Rb2Sr2AsSb (P4mm)

This crystal was built from Rb2Ca2AsSb (P4mm) by replacing Ca by Sr.

The geometry is from HSE06 (VASP, 520 eV cutoff) under symmetry constraints. Values from r2SCAN (VASP) and the machine-learned potential PET-MAD-S 1.6 follow a separate relaxation.

Computing times, on virtual CPUs of a shared Intel Xeon server
Method | k-points | One run
HSE06 (VASP) | 4×4×3 | not given
r2SCAN (VASP) | 5×5×3 | not given
rSCAN (GPAW) | 5×5×3 | 3.9 min on 2 CPUs
TASK (GPAW) | 5×5×3 | 3.6 min on 2 CPUs
M06 (VASP) | 3×3×2 | not given
PET-MAD-S 1.6 | n/a | under 1 s on 1 CPU
One run is the wall time to compute the 6-atom cell from scratch, at fixed geometry with those k-points, plus any analysis of its bands, orbitals and charges, which differs between methods. Semilocal runs correct the energies, forces and stresses of HSE06 (VASP) for a coarse k-mesh, and a single run's time leaves them out.

Spin-orbit coupling is left out of the properties listed below, though the crystal holds Sb.

Property | HSE06 | r2SCAN | PET-MAD-S 1.6
Band gap (eV) | 1.59 | 1.44 | n/a
Formation energy (eV/atom) | −0.870 | −0.964 | −0.982
Volume per atom (Å³) | 43.01 | 42.93 | 42.47
Bulk modulus (GPa) | n/a | n/a | 18
Harmonic-mean electron mass (m_e) | n/a | 0.247 | n/a
Harmonic-mean hole mass (m_e) | n/a | 1.09 | n/a

In HSE06 the gap is indirect; the valence edge is mainly As p; the conduction edge is mainly Sb s, As s and Rb s. TASK in the program GPAW disagrees on the band gap, giving 2.94 eV. Local-orbital PBEsol+D3 in the program PySCF disagrees on the band gap, giving 0.86 eV.

At 0 K, PBEsol in the program VASP finds a vibration that is very soft or unstable.

The crystal is tetragonal (P4mm). Its primitive cell in fractional coordinates:
a, b, c = 5.559, 5.559, 8.349 Å; α, β, γ = 90°, 90°, 90°
Sr 0.5 0 0.6455
Sr 0 0.5 0.6455
As 0.5 0.5 0.822
Rb 0 0 0.0072
Rb 0.5 0.5 0.2516
Sb 0 0 0.4318

Sr has 2 As at 3.15 and 2 Sb at 3.30 Å.